Relaxed structures: C8H6N2O2Te4

Hydrostatic pressure was applied to C8H6N2O2Te4. The atoms and the lattice relaxed at each pressure.

C8H6N2O2Te4 (P-1), relaxed in HSE06+D3(BJ):
{"group": "P-1", "cell": {"a": 4.032, "b": 6.783, "c": 11.702, "alpha": 75.1, "beta": 87.1, "gamma": 80.91}, "sites": [["C", "2i", 0.0656, 0.5024, 0.7489], ["C", "2i", 0.1969, 0.128, 0.8307], ["C", "2i", 0.4151, 0.4955, 0.552], ["C", "2i", 0.4151, 0.3015, 0.6385], ["H", "2i", 0.061, 0.9034, 0.1596], ["H", "2i", 0.279, 0.1466, 0.9142], ["H", "2i", 0.358, 0.0013, 0.8057], ["N", "2i", 0.2192, 0.3148, 0.7384], ["O", "2i", 0.4245, 0.8618, 0.3746], ["Te", "2i", 0.1511, 0.7401, 0.6044], ["Te", "2i", 0.2275, 0.4403, 0.1134]]}

C8H6N2O2Te4 (P-1), at 2 GPa, relaxed in r2SCAN+D3(BJ):
{"group": "P-1", "cell": {"a": 3.873, "b": 6.694, "c": 11.394, "alpha": 74.16, "beta": 89.26, "gamma": 82.13}, "sites": [["C", "2i", 0.0858, 0.5105, 0.7563], ["C", "2i", 0.1896, 0.1274, 0.8435], ["C", "2i", 0.4154, 0.3008, 0.6445], ["C", "2i", 0.4159, 0.4951, 0.5536], ["H", "2i", 0.0818, 0.8994, 0.1488], ["H", "2i", 0.2833, 0.143, 0.93], ["H", "2i", 0.3455, 0.9973, 0.8195], ["N", "2i", 0.2222, 0.3168, 0.747], ["O", "2i", 0.425, 0.8686, 0.3653], ["Te", "2i", 0.1674, 0.7487, 0.6027], ["Te", "2i", 0.2417, 0.4269, 0.1108]]}

C8H6N2O2Te4 (P-1), at 2 GPa, relaxed in rVV10:
{"group": "P-1", "cell": {"a": 3.929, "b": 6.649, "c": 11.512, "alpha": 75.18, "beta": 89.4, "gamma": 82.17}, "sites": [["C", "2i", 0.0759, 0.5108, 0.7534], ["C", "2i", 0.191, 0.1252, 0.8391], ["C", "2i", 0.4155, 0.3001, 0.6423], ["C", "2i", 0.4155, 0.4946, 0.553], ["H", "2i", 0.0768, 0.9055, 0.1537], ["H", "2i", 0.281, 0.1437, 0.9254], ["H", "2i", 0.3513, 0.9945, 0.8153], ["N", "2i", 0.2185, 0.3162, 0.7438], ["O", "2i", 0.4206, 0.8718, 0.3675], ["Te", "2i", 0.1606, 0.753, 0.6024], ["Te", "2i", 0.2446, 0.4247, 0.1115]]}

C8H6N2O2Te4 (P-1), at 2 GPa, relaxed in HSE06+D3(BJ):
{"group": "P-1", "cell": {"a": 3.784, "b": 6.665, "c": 11.325, "alpha": 73.48, "beta": 89.27, "gamma": 82.31}, "sites": [["C", "2i", 0.1021, 0.513, 0.76], ["C", "2i", 0.1943, 0.1286, 0.8489], ["C", "2i", 0.4157, 0.2999, 0.6469], ["C", "2i", 0.4157, 0.4959, 0.5541], ["H", "2i", 0.0839, 0.8968, 0.1419], ["H", "2i", 0.2938, 0.1441, 0.9354], ["H", "2i", 0.3488, 0.9961, 0.8259], ["N", "2i", 0.2294, 0.3172, 0.7505], ["O", "2i", 0.4276, 0.87, 0.3633], ["Te", "2i", 0.1762, 0.7504, 0.6029], ["Te", "2i", 0.2436, 0.4247, 0.1101]]}

C8H6N2O2Te4 (P-1), at 4 GPa, relaxed in r2SCAN+D3(BJ):
{"group": "P-1", "cell": {"a": 3.748, "b": 6.587, "c": 11.262, "alpha": 106.91, "beta": 90.02, "gamma": 96.66}, "sites": [["C", "2i", 0.1003, 0.4874, 0.7608], ["C", "2i", 0.1841, 0.8774, 0.8526], ["C", "2i", 0.4148, 0.5052, 0.5541], ["C", "2i", 0.4151, 0.7028, 0.6491], ["H", "2i", 0.0978, 0.0977, 0.1392], ["H", "2i", 0.2864, 0.8616, 0.9397], ["H", "2i", 0.3357, 0.0116, 0.8303], ["N", "2i", 0.2236, 0.6861, 0.7525], ["O", "2i", 0.4227, 0.1249, 0.3583], ["Te", "2i", 0.1754, 0.2465, 0.6006], ["Te", "2i", 0.2493, 0.5779, 0.1103]]}

C8H6N2O2Te4 (P-1), at 8 GPa, relaxed in r2SCAN+D3(BJ):
{"group": "P-1", "cell": {"a": 3.605, "b": 6.433, "c": 11.028, "alpha": 73.73, "beta": 85.99, "gamma": 84.68}, "sites": [["C", "2i", 0.114, 0.2827, 0.2352], ["C", "2i", 0.1733, 0.9802, 0.1396], ["C", "2i", 0.4129, 0.0492, 0.4455], ["C", "2i", 0.4162, 0.9474, 0.3464], ["H", "2i", 0.122, 0.026, 0.8716], ["H", "2i", 0.2963, 0.0816, 0.0524], ["H", "2i", 0.3083, 0.8172, 0.1615], ["N", "2i", 0.2229, 0.0693, 0.2429], ["O", "2i", 0.4148, 0.2331, 0.649], ["Te", "2i", 0.1802, 0.3589, 0.4019], ["Te", "2i", 0.258, 0.5242, 0.89]]}

C8H6N2O2Te4 (P-1), at 8 GPa, relaxed in rVV10:
{"group": "P-1", "cell": {"a": 3.65, "b": 6.431, "c": 11.148, "alpha": 73.72, "beta": 86.01, "gamma": 84.91}, "sites": [["C", "2i", 0.1112, 0.2808, 0.2364], ["C", "2i", 0.1769, 0.9765, 0.1409], ["C", "2i", 0.4135, 0.0479, 0.4457], ["C", "2i", 0.4166, 0.9458, 0.3475], ["H", "2i", 0.1159, 0.0365, 0.869], ["H", "2i", 0.2931, 0.0812, 0.0536], ["H", "2i", 0.3198, 0.8148, 0.1619], ["N", "2i", 0.2227, 0.0671, 0.2441], ["O", "2i", 0.4134, 0.2365, 0.6481], ["Te", "2i", 0.1802, 0.3609, 0.4023], ["Te", "2i", 0.259, 0.5234, 0.8893]]}

C8H6N2O2Te4 (P-1), at 8 GPa, relaxed in HSE06+D3(BJ):
{"group": "P-1", "cell": {"a": 3.576, "b": 6.379, "c": 10.971, "alpha": 73.7, "beta": 85.76, "gamma": 84.47}, "sites": [["C", "2i", 0.1083, 0.282, 0.236], ["C", "2i", 0.1747, 0.9798, 0.1392], ["C", "2i", 0.4115, 0.0496, 0.4456], ["C", "2i", 0.4156, 0.9462, 0.3464], ["H", "2i", 0.1219, 0.0274, 0.8722], ["H", "2i", 0.2982, 0.0827, 0.0518], ["H", "2i", 0.3124, 0.8157, 0.1607], ["N", "2i", 0.2223, 0.0683, 0.2431], ["O", "2i", 0.4146, 0.2354, 0.6482], ["Te", "2i", 0.1745, 0.3597, 0.4018], ["Te", "2i", 0.2578, 0.5239, 0.8905]]}
